Computed properties of CsLiZn2P2 (P-3m1)

CsLiZn2P2 was modelled from CsNaZn2P2 (P-3m1) by replacing Na by Li.

r2SCAN: meta-GGA DFT (VASP), gave the structure
G0W0@r2SCAN: many-body GW (VASP), at the r2SCAN geometry

Computing times, on virtual CPUs of a shared Intel Xeon server
Method | k-points | One run
r2SCAN (VASP) | 8×8×3 | not given
TASK (GPAW) | 8×8×3 | 53 s on 2 CPUs
mBJ (VASP) | 8×8×3 | not given
HSEsol (VASP) | 5×5×2 | not given
HSE06 (VASP) | 5×5×2 | not given
G0W0@r2SCAN (VASP) | 4×4×2 | not given
One run is the wall time to compute the 6-atom cell from scratch, at fixed geometry with those k-points, plus any analysis of its bands, orbitals and charges, which differs between methods.

The G0W0@r2SCAN gap is rough, as its basis and k-mesh aren't fully converged. The formation energy's elemental references include orthorhombic P. A mobility here is the drift mobility that phonons alone allow, with no impurities, defects or alloy disorder; a Hall mobility can be 0.6 to 2 times that. It is from the Boltzmann equation at the r2SCAN geometry, with bands fitted to a separate HSE06 run and spin–orbit coupling added. The phonons and couplings are PBEsol's, as the program for them takes no meta-GGA. The phonons are adjusted to match the speeds of sound and zone-centre vibrations of r2SCAN (VASP), and PBEsol's permittivity is lowered by a rule tuned to measured ones. In tests with r2SCAN the mobility was 0.7 to 1.2 times the highest measured one for the purest crystals (Si, Ge, GaAs and InP). Across 33 crystals this ratio was typically 1.3, as it was with PBEsol, and between 0.8 and 5 in four cases out of five. A change of under about 10% can be numerical. For electrons, two kinds of valley lie so close in energy that HSE06's usual error could change the mobility greatly.

{"space_group": "P-3m1 (No. 164)", "abc_angstrom": [4.07, 4.07, 8.945], "angles": [90, 90, 120], "sites": [["Li", "1b", 0, 0, 0.5], ["P", "2d", 0.6667, 0.3333, 0.3131], ["Zn", "2d", 0.3333, 0.6667, 0.3502], ["Cs", "1a", 0, 0, 0]]}

Property | r2SCAN | G0W0@r2SCAN
Band gap (eV) | 1.37 | 1.84
Formation energy (eV/atom) | −0.557 | n/a
Volume per atom (Å³) | 21.38 | n/a
Electron mobility at 300 K (mean over directions), in cm²/(V s) | 14.2 | n/a

In r2SCAN the gap is indirect; the valence edge is mainly P p. PBEsol in the program Quantum ESPRESSO disagrees on the band gap, giving 0.76 eV. Local-orbital vdW-DF in the program SIESTA disagrees on the band gap, giving 0.88 eV.

At 0 K, r2SCAN finds no imaginary vibration at the zone centre.